Ba2VO3H (Immm)

The starting structure is a calculated one from the Alexandria database (agm004759712).

HSE06: hybrid DFT (our DFT code), gave the structure
r2SCAN: meta-GGA DFT (our DFT code), relaxed for itself
PET-OMat-S: machine-learned potential, relaxed for itself

Computing times, on virtual CPUs of a shared AMD EPYC server
Method | k-points | One run
HSE06 (our DFT code) | 5×4×5 | 2.1 min on 6 CPUs
HSE06 (VASP) | 3×3×3 | not given
r2SCAN (our DFT code) | 5×4×5 | 3.1 min on 1 CPU
r2SCAN+rVV10 (our DFT code) | 5×4×5 | 69 s on 1 CPU
TM (VASP) | 5×4×5 | not given
Hartree-Fock (VASP) | 3×3×3 | not given
PET-OMat-S | n/a | under 1 s on 1 CPU
PBEsol+DMFT (w2dynamics) | 10×10×10 | not given
One run is the wall time to compute the 14-atom cell from scratch, at fixed geometry with those k-points, plus any analysis of its bands, orbitals and charges, which differs between methods. Semilocal runs correct the energies, forces and stresses of HSE06 (VASP) for a coarse k-mesh, and a single run's time leaves them out. DMFT's k-points and times are for primitive cells, which can have fewer atoms, and one run covers its bands and all the iterations of its loop.

Bulk Ba2VO3H was computed with one antiparallel order, which can lower its symmetry. At its relaxed geometry under PBEsol, the parallel order ends about 90 meV per magnetic atom higher, and no other order was tried. That test may not hold for HSE06, which finds much larger moments.

The crystal is orthorhombic (Immm). Its 14-atom cell in POSCAR format:
Ba2VO3H
1.0
3.8767 -4.0105 0
3.8769 4.0107 0
1.9384 -2.0052 6.6842
H O V Ba
2 6 2 4
Direct
0.75 0.75 0
0.25 0.25 0
0.75 0.25 0
0.8512 0 0.2976
0.1488 0 0.7024
0.25 0.75 0
0.3512 0.5 0.2976
0.6488 0.5 0.7024
0 0 0
0.5 0.5 0
0.6458 0 0.7084
0.3542 0 0.2916
0.1458 0.5 0.7084
0.8542 0.5 0.2916

Band gap (eV): HSE06 gives 2.97, r2SCAN gives 1.09
Formation energy (eV/atom): HSE06 gives −2.354, r2SCAN gives −2.414
Volume per atom (Å³): HSE06 gives 14.85, r2SCAN gives 14.92, PET-OMat-S gives 15.66
Bulk modulus (GPa): PET-OMat-S gives 91

In HSE06 the gap is indirect. Hartree-Fock typically makes a semiconductor's gap 5.9 eV too wide. Hartree-Fock in the program VASP disagrees on the band gap, giving 12.37 eV. AM05 in the program Quantum ESPRESSO disagrees on the band gap, giving 0.12 eV. Dynamical mean-field theory (PBEsol+DMFT in w2dynamics; U = 5.8 eV and J = 0.64 eV on V d; a static U of 8 eV on O p) describes the paramagnet at 600 K. Such results depend on U and J, and a gap is typically 0.6 eV off. The paramagnet is an insulator, whose states are 84% V d just below the gap and 87% just above. It has a gap of about 0.6 eV and unscreened d moments of up to 2.0 μB.

At 0 K, PBEsol in our DFT code finds no imaginary vibration at the zone centre.